Relaxed structures: LuVO4

In LuVO4, one V atom in 6 was replaced by Na or Fe. All runs used one cell of 36 atoms, in which the atoms and the lattice relaxed.

Na substituting for V in LuVO4 (I41/amd), 1 in 6, spin-polarized, relaxed in HSE06:
{"group": "I-4m2", "cell": {"a": 7.141, "c": 18.782}, "sites": [["Lu", "2a", 0, 0, 0], ["Lu", "2d", 0, 0.5, 0.75], ["Lu", "4e", 0, 0, 0.3316], ["Lu", "4f", 0, 0.5, 0.0771], ["Na", "2c", 0, 0.5, 0.25], ["O", "8i", 0, 0.1811, 0.1068], ["O", "8i", 0, 0.182, 0.7757], ["O", "8i", 0, 0.1837, 0.4431], ["O", "8i", 0, 0.3011, 0.332], ["O", "8i", 0, 0.3163, 0.9725], ["O", "8i", 0, 0.3171, 0.6428], ["V", "2b", 0, 0, 0.5], ["V", "4e", 0, 0, 0.1648], ["V", "4f", 0, 0.5, 0.5855]]}

Na substituting for V in LuVO4 (I41/amd), 1 in 6, spin-polarized, relaxed in PBEsol:
{"group": "I-4m2", "cell": {"a": 7.064, "c": 18.78}, "sites": [["Lu", "2a", 0, 0, 0], ["Lu", "2d", 0, 0.5, 0.75], ["Lu", "4e", 0, 0, 0.331], ["Lu", "4f", 0, 0.5, 0.0793], ["Na", "2c", 0, 0.5, 0.25], ["O", "8i", 0, 0.1843, 0.1066], ["O", "8i", 0, 0.1849, 0.775], ["O", "8i", 0, 0.1884, 0.4439], ["O", "8i", 0, 0.3005, 0.3317], ["O", "8i", 0, 0.3128, 0.9731], ["O", "8i", 0, 0.3139, 0.643], ["V", "2b", 0, 0, 0.5], ["V", "4e", 0, 0, 0.1652], ["V", "4f", 0, 0.5, 0.585]]}

Na substituting for V in LuVO4 (I41/amd), 1 in 6, spin-polarized, relaxed in r2SCAN:
{"group": "I-4m2", "cell": {"a": 7.102, "c": 18.796}, "sites": [["Lu", "2a", 0, 0, 0], ["Lu", "2d", 0, 0.5, 0.75], ["Lu", "4e", 0, 0, 0.331], ["Lu", "4f", 0, 0.5, 0.0782], ["Na", "2c", 0, 0.5, 0.25], ["O", "8i", 0, 0.1831, 0.1063], ["O", "8i", 0, 0.184, 0.7753], ["O", "8i", 0, 0.1857, 0.4427], ["O", "8i", 0, 0.3007, 0.3318], ["O", "8i", 0, 0.3142, 0.9732], ["O", "8i", 0, 0.3149, 0.6429], ["V", "2b", 0, 0, 0.5], ["V", "4e", 0, 0, 0.1647], ["V", "4f", 0, 0.5, 0.5852]]}

Na substituting for V in LuVO4 (I41/amd), 1 in 6, spin-polarized, relaxed in r2SCAN+rVV10:
{"group": "I-4m2", "cell": {"a": 7.072, "c": 18.758}, "sites": [["Lu", "2a", 0, 0, 0], ["Lu", "2d", 0, 0.5, 0.75], ["Lu", "4e", 0, 0, 0.3309], ["Lu", "4f", 0, 0.5, 0.0783], ["Na", "2c", 0, 0.5, 0.25], ["O", "8i", 0, 0.1837, 0.1062], ["O", "8i", 0, 0.1846, 0.7753], ["O", "8i", 0, 0.1861, 0.4426], ["O", "8i", 0, 0.301, 0.3315], ["O", "8i", 0, 0.3136, 0.9732], ["O", "8i", 0, 0.3142, 0.6429], ["V", "2b", 0, 0, 0.5], ["V", "4e", 0, 0, 0.1646], ["V", "4f", 0, 0.5, 0.5852]]}

Fe substituting for V in LuVO4 (I41/amd), 1 in 6, spin-polarized, relaxed in HSE06:
{"group": "I-4m2", "cell": {"a": 7.025, "c": 18.663}, "sites": [["Fe", "2c", 0, 0.5, 0.25], ["Lu", "2a", 0, 0, 0], ["Lu", "2d", 0, 0.5, 0.75], ["Lu", "4e", 0, 0, 0.3327], ["Lu", "4f", 0, 0.5, 0.083], ["O", "8i", 0, 0.1844, 0.1081], ["O", "8i", 0, 0.1847, 0.4417], ["O", "8i", 0, 0.1847, 0.775], ["O", "8i", 0, 0.3143, 0.6418], ["O", "8i", 0, 0.3145, 0.9741], ["O", "8i", 0, 0.3237, 0.3116], ["V", "2b", 0, 0, 0.5], ["V", "4e", 0, 0, 0.1663], ["V", "4f", 0, 0.5, 0.5837]]}

Fe substituting for V in LuVO4 (I41/amd), 1 in 6, spin-polarized, relaxed in PBEsol:
{"group": "I-4m2", "cell": {"a": 6.991, "c": 18.568}, "sites": [["Fe", "2c", 0, 0.5, 0.25], ["Lu", "2a", 0, 0, 0], ["Lu", "2d", 0, 0.5, 0.75], ["Lu", "4e", 0, 0, 0.3323], ["Lu", "4f", 0, 0.5, 0.0828], ["O", "8i", 0, 0.1866, 0.1074], ["O", "8i", 0, 0.1868, 0.441], ["O", "8i", 0, 0.1868, 0.7744], ["O", "8i", 0, 0.3121, 0.6425], ["O", "8i", 0, 0.3124, 0.9748], ["O", "8i", 0, 0.3213, 0.3123], ["V", "2b", 0, 0, 0.5], ["V", "4e", 0, 0, 0.1662], ["V", "4f", 0, 0.5, 0.5838]]}

Fe substituting for V in LuVO4 (I41/amd), 1 in 6, spin-polarized, relaxed in r2SCAN:
{"group": "I-4m2", "cell": {"a": 7.002, "c": 18.682}, "sites": [["Fe", "2c", 0, 0.5, 0.25], ["Lu", "2a", 0, 0, 0], ["Lu", "2d", 0, 0.5, 0.75], ["Lu", "4e", 0, 0, 0.3324], ["Lu", "4f", 0, 0.5, 0.0829], ["O", "8i", 0, 0.1861, 0.1077], ["O", "8i", 0, 0.1864, 0.4413], ["O", "8i", 0, 0.1864, 0.7746], ["O", "8i", 0, 0.3126, 0.6422], ["O", "8i", 0, 0.3129, 0.9746], ["O", "8i", 0, 0.3215, 0.3119], ["V", "2b", 0, 0, 0.5], ["V", "4e", 0, 0, 0.1663], ["V", "4f", 0, 0.5, 0.5837]]}

Fe substituting for V in LuVO4 (I41/amd), 1 in 6, spin-polarized, relaxed in r2SCAN+rVV10:
{"group": "I-4m2", "cell": {"a": 6.975, "c": 18.646}, "sites": [["Fe", "2c", 0, 0.5, 0.25], ["Lu", "2a", 0, 0, 0], ["Lu", "2d", 0, 0.5, 0.75], ["Lu", "4e", 0, 0, 0.3323], ["Lu", "4f", 0, 0.5, 0.0829], ["O", "8i", 0, 0.1866, 0.1076], ["O", "8i", 0, 0.1868, 0.7746], ["O", "8i", 0, 0.1868, 0.4412], ["O", "8i", 0, 0.3122, 0.6423], ["O", "8i", 0, 0.3124, 0.9746], ["O", "8i", 0, 0.3209, 0.3119], ["V", "2b", 0, 0, 0.5], ["V", "4e", 0, 0, 0.1662], ["V", "4f", 0, 0.5, 0.5837]]}
